Monoclinic NiPd3Au2Sn8 from first principles

This crystal was derived from Pd2AuSn4 (R-3m) by replacing 25% of the Pd by Ag in an ordered pattern, then replacing Ag by Ni.

Method
Our DFT code relaxed the cell in r2SCAN, with our DFT code's soft PAW datasets, plane waves to 500 eV, Gaussian smearing of 0.1 eV. A copy was also relaxed with the hybrid HSE06 (our DFT code) and PBEsol (our DFT code).

Computing times, on virtual CPUs of a shared AMD EPYC server
Method | k-points | One run
r2SCAN (our DFT code) | 7×4×4 | 2.5 min on 2 CPUs
r2SCAN (VASP) | 7×4×4 | not given
PBEsol (our DFT code) | 7×4×4 | 2.7 min on 1 CPU
r2SCAN (our DFT code, second run) | 7×4×4 | 2.3 min on 1 CPU
HSE06 (our DFT code) | 7×4×4 | 2.4 min on 8 CPUs
One run is the wall time to compute the 14-atom cell from scratch, at fixed geometry with those k-points, plus any analysis of its bands, orbitals and charges, which differs between methods.

The properties listed below are for a state with no moment on Ni. HSE06 tends to make a metal's bands too wide and its moments too large, so a GGA is often nearer to measurement. The density of states is a broadened average over interpolated bands, and can be 20% or more from the value at the Fermi level itself.

Structure
The crystal is monoclinic (Pm). Its primitive cell in extended XYZ format, in Å:
14
Lattice="2.1613 3.7435 0 6.5466 -3.7797 -0.0194 2.2024 -1.2716 -9.1917" pbc="T T T"
Ni 6.551 -1.287 -6.475
Pd 2.19 -1.264 -6.447
Pd 4.38 -0.033 -2.728
Pd 6.547 -3.78 -2.781
Sn 6.547 -1.285 -3.782
Sn 2.181 -1.259 -3.707
Sn 4.436 -0.065 -5.542
Sn 6.506 -3.756 -5.602
Sn 4.402 -2.542 -7.689
Sn 8.685 -2.518 -7.723
Sn 4.374 -2.525 -1.435
Sn 2.192 1.23 -1.432
Au 2.204 -1.272 -9.19
Au 6.542 -1.281 -9.128

Properties
Formation energy (eV/atom): r2SCAN gives −0.297, HSE06 gives −0.373, PBEsol gives −0.376
Volume per atom (Å³): r2SCAN gives 21.44, HSE06 gives 21.33, PBEsol gives 21.07
Density of states within 0.4 eV of E_F (states/eV per atom): r2SCAN gives 0.35, HSE06 gives 0.31, PBEsol gives 0.37

It has no band gap in r2SCAN. It has none in HSE06 either.

Stability
At 0 K, the machine-learned potential PET-OMat-S finds no imaginary vibration in a supercell of 28 atoms.